Relaxed structures: InB2N2Sb

Hydrostatic pressure was applied to InB2N2Sb. The atoms and the lattice relaxed at each pressure.

InB2N2Sb (P3m1), unstable to distortion according to a learned potential, relaxed in r2SCAN+D3(BJ) (VASP):
{"group": "P3m1", "cell": {"a": 2.788, "c": 10.717}, "sites": [["B", "1a", 0, 0, 0.4272], ["B", "1c", "2/3", "1/3", 0.6187], ["In", "1b", "1/3", "2/3", 0.8721], ["N", "1b", "1/3", "2/3", 0.66], ["N", "1c", "2/3", "1/3", 0.4684], ["Sb", "1a", 0, 0, 0.2034]]}

InB2N2Sb (P3m1), unstable to distortion according to a learned potential, relaxed in r2SCAN+rVV10 (VASP):
{"group": "P3m1", "cell": {"a": 2.793, "c": 10.739}, "sites": [["B", "1a", 0, 0, 0.4273], ["B", "1c", "2/3", "1/3", 0.6188], ["In", "1b", "1/3", "2/3", 0.8719], ["N", "1b", "1/3", "2/3", 0.6601], ["N", "1c", "2/3", "1/3", 0.4685], ["Sb", "1a", 0, 0, 0.2034]]}

InB2N2Sb (P3m1), at 1.5 GPa, relaxed in r2SCAN+D3(BJ) (VASP):
{"group": "P3m1", "cell": {"a": 2.78, "c": 10.645}, "sites": [["B", "1a", 0, 0, 0.4266], ["B", "1c", "2/3", "1/3", 0.6192], ["In", "1b", "1/3", "2/3", 0.8736], ["N", "1b", "1/3", "2/3", 0.6606], ["N", "1c", "2/3", "1/3", 0.4679], ["Sb", "1a", 0, 0, 0.2021]]}

InB2N2Sb (P3m1), at 1.5 GPa, relaxed in rev-vdW-DF2 (VASP):
{"group": "P3m1", "cell": {"a": 2.794, "c": 10.659}, "sites": [["B", "1a", 0, 0, 0.4266], ["B", "1c", "2/3", "1/3", 0.6194], ["In", "1b", "1/3", "2/3", 0.8749], ["N", "1b", "1/3", "2/3", 0.6604], ["N", "1c", "2/3", "1/3", 0.4677], ["Sb", "1a", 0, 0, 0.2009]]}

InB2N2Sb (P3m1), at 1.5 GPa, relaxed in r2SCAN+rVV10 (VASP):
{"group": "P3m1", "cell": {"a": 2.785, "c": 10.668}, "sites": [["B", "1a", 0, 0, 0.4267], ["B", "1c", "2/3", "1/3", 0.6192], ["In", "1b", "1/3", "2/3", 0.8733], ["N", "1b", "1/3", "2/3", 0.6606], ["N", "1c", "2/3", "1/3", 0.4681], ["Sb", "1a", 0, 0, 0.2021]]}

InB2N2Sb (P3m1), at 3 GPa, relaxed in r2SCAN+D3(BJ) (VASP):
{"group": "P3m1", "cell": {"a": 2.774, "c": 10.56}, "sites": [["B", "1a", 0, 0, 0.4259], ["B", "1c", "2/3", "1/3", 0.6197], ["In", "1b", "1/3", "2/3", 0.8756], ["N", "1b", "1/3", "2/3", 0.6613], ["N", "1c", "2/3", "1/3", 0.4673], ["Sb", "1a", 0, 0, 0.2001]]}

InB2N2Sb (P3m1), at 3 GPa, relaxed in rev-vdW-DF2 (VASP):
{"group": "P3m1", "cell": {"a": 2.787, "c": 10.571}, "sites": [["B", "1a", 0, 0, 0.4259], ["B", "1c", "2/3", "1/3", 0.62], ["In", "1b", "1/3", "2/3", 0.877], ["N", "1b", "1/3", "2/3", 0.6612], ["N", "1c", "2/3", "1/3", 0.4671], ["Sb", "1a", 0, 0, 0.199]]}

InB2N2Sb (P3m1), at 3 GPa, relaxed in r2SCAN+rVV10 (VASP):
{"group": "P3m1", "cell": {"a": 2.779, "c": 10.583}, "sites": [["B", "1a", 0, 0, 0.426], ["B", "1c", "2/3", "1/3", 0.6197], ["In", "1b", "1/3", "2/3", 0.8754], ["N", "1b", "1/3", "2/3", 0.6613], ["N", "1c", "2/3", "1/3", 0.4675], ["Sb", "1a", 0, 0, 0.2001]]}

InB2N2Sb (P3m1), at 6 GPa, relaxed in r2SCAN+D3(BJ) (VASP):
{"group": "P3m1", "cell": {"a": 2.761, "c": 10.424}, "sites": [["B", "1a", 0, 0, 0.4248], ["B", "1c", "2/3", "1/3", 0.6206], ["In", "1b", "1/3", "2/3", 0.8787], ["N", "1b", "1/3", "2/3", 0.6624], ["N", "1c", "2/3", "1/3", 0.4664], ["Sb", "1a", 0, 0, 0.1972]]}

InB2N2Sb (P3m1), at 6 GPa, relaxed in rev-vdW-DF2 (VASP):
{"group": "P3m1", "cell": {"a": 2.774, "c": 10.433}, "sites": [["B", "1a", 0, 0, 0.4248], ["B", "1c", "2/3", "1/3", 0.6208], ["In", "1b", "1/3", "2/3", 0.88], ["N", "1b", "1/3", "2/3", 0.6622], ["N", "1c", "2/3", "1/3", 0.4661], ["Sb", "1a", 0, 0, 0.1961]]}

InB2N2Sb (P3m1), at 6 GPa, relaxed in r2SCAN+rVV10 (VASP):
{"group": "P3m1", "cell": {"a": 2.766, "c": 10.445}, "sites": [["B", "1a", 0, 0, 0.4248], ["B", "1c", "2/3", "1/3", 0.6206], ["In", "1b", "1/3", "2/3", 0.8785], ["N", "1b", "1/3", "2/3", 0.6624], ["N", "1c", "2/3", "1/3", 0.4665], ["Sb", "1a", 0, 0, 0.1972]]}
